Computed properties of CuGaO2 (P-6m2)

This crystal was derived from CuAlO2 (P3m1; itself made from ZnO by substitution) by replacing Al by Sc, then replacing Sc by Ga.

PBEsol: plane-wave DFT (VASP), gave the structure
MACE-MPA-0: machine-learned potential, relaxed for itself
r2SCAN: meta-GGA DFT (GPAW), at the PBEsol geometry

Computing times, on virtual CPUs of a shared server
Method | k-points | One run
PBEsol (VASP) | 11×11×9 | not given
r2SCAN (GPAW) | 11×11×9 | 5.1 min on 4 CPUs
MACE-MPA-0 | n/a | under 1 s on 1 CPU
One run is the wall time to compute the 4-atom cell from scratch, at fixed geometry with those k-points, plus any analysis of its bands, orbitals and charges, which differs between methods.

A machine-learned potential finds that this structure, once disturbed, distorts and gains at least 153 meV per atom. The density of states is a broadened average over interpolated bands, and can be 20% or more from the value at the Fermi level itself. PBEsol often misses the gap of magnetic compounds like this one. The Fermi velocity is from interpolated bands, which at times puts it 10 to 20% too low. The spins were started parallel, and another order may lie lower.

The crystal is hexagonal, P-6m2 (No. 187), with a = 3.522 Å, c = 4.215 Å. Its sites are O 1b (0, 0, 1/2), 1e (2/3, 1/3, 0); Ga 1a (0, 0, 0); Cu 1f (2/3, 1/3, 1/2).

Property | PBEsol | MACE-MPA-0 | r2SCAN
Formation energy (eV/atom) | −0.967 | −1.048 | n/a
Spin moment per atom (μB) | 0.08 | n/a | 0.00
Volume per atom (Å³) | 11.32 | 11.57 | n/a
Bulk modulus (GPa) | n/a | 144 | n/a
Density of states at E_F (states/eV per atom) | 0.50 | n/a | 0.57
Mean Fermi velocity (10⁵ m/s) | 2.8 | n/a | 2.5

It has no band gap in PBEsol, and the states at the Fermi level are mainly Cu d and O p. In Quantum ESPRESSO, PBEsol gives a spin moment per atom of 0.00 μB and a density of states at E_F of 0.57 states/eV per atom.

A sample of this composition has been made, with a cell that fits R-3m (quoted by Cerutti Torres et al., 2024).

At 0 K, MACE-MPA-0 finds it unstable, with imaginary vibration in a supercell of 32 atoms (down to 148i cm⁻¹).